Crystal record: PdFe4 (C2/m)

This crystal was modelled from PdNi4 (C2/m; itself made from Ni by substitution) by replacing Ni by Fe.

We optimised the atoms and lattice with plane-wave r2SCAN in VASP, keeping the symmetry. For comparison we relaxed it with PBEsol (VASP) and the machine-learned potential SevenNet-l3i5.

Computing times, on virtual CPUs of a shared Intel Xeon server
Method | k-points | One run
r2SCAN (VASP) | 14×14×14 | not given
PBEsol (VASP) | 14×14×14 | not given
SevenNet-l3i5 | n/a | under 1 s on 1 CPU
PBEsol+DMFT (w2dynamics) | 12×12×12 | 12 min on 16 CPUs
One run is the wall time to compute the 5-atom cell from scratch, at fixed geometry with those k-points, plus any analysis of its bands, orbitals and charges, which differs between methods. DMFT's k-points and times are for primitive cells, which can have fewer atoms, and one run covers its bands and all the iterations of its loop.

The cell's proportions changed by 39% as it relaxed. To within 0.02 Å, the relaxed crystal has the higher symmetry I4/m. In a test of crystals so near a higher symmetry, about one in twenty had stopped over 1 meV per atom short of its minimum. r2SCAN tends to overstate a metal's moments. The density of states is a broadened average over interpolated bands, and can be 20% or more from the value at the Fermi level itself. Bulk PdFe4 was computed with parallel spins. At its relaxed geometry under PBEsol, one antiparallel start ends about 410 meV per magnetic atom higher, and no other order was tried.

The crystal is monoclinic (C2/m). Its primitive cell in extended XYZ format, in Å:
5
Lattice="0 -2.9532 0 -4.584 1.4766 0.5458 -0.5444 1.4766 -4.5825" pbc="T T T"
Fe -2.017 0 -0.714
Fe -3.869 1.477 -1.471
Fe -1.259 -1.477 -2.566
Fe -3.111 0 -3.323
Pd 0 -1.477 0

Property | r2SCAN | PBEsol | SevenNet-l3i5
Formation energy (eV/atom) | −0.048 | 0.049 | −0.091
Spin moment per atom (μB) | 2.34 | 2.17 | n/a
Volume per atom (Å³) | 12.58 | 12.04 | 12.64
Bulk modulus (GPa) | n/a | n/a | 184
Density of states at E_F (states/eV per atom) | 0.54 | 0.77 | n/a

It has no band gap in r2SCAN, and the states at the Fermi level are mainly Fe d. Dynamical mean-field theory (PBEsol+DMFT in w2dynamics; U = 6.6 eV and J = 0.82 eV on Fe d; U = 5.1 eV and J = 0.7 eV on Pd d) describes the paramagnet at 600 K. Such results depend on U and J. The paramagnet is a bad metal, in which d electrons of Fe scatter too strongly to form quasiparticles, so it has no mass enhancement. It has unscreened d moments of up to 2.3 μB.

At 0 K, SevenNet-l3i5 finds no imaginary vibration in a supercell of 80 atoms.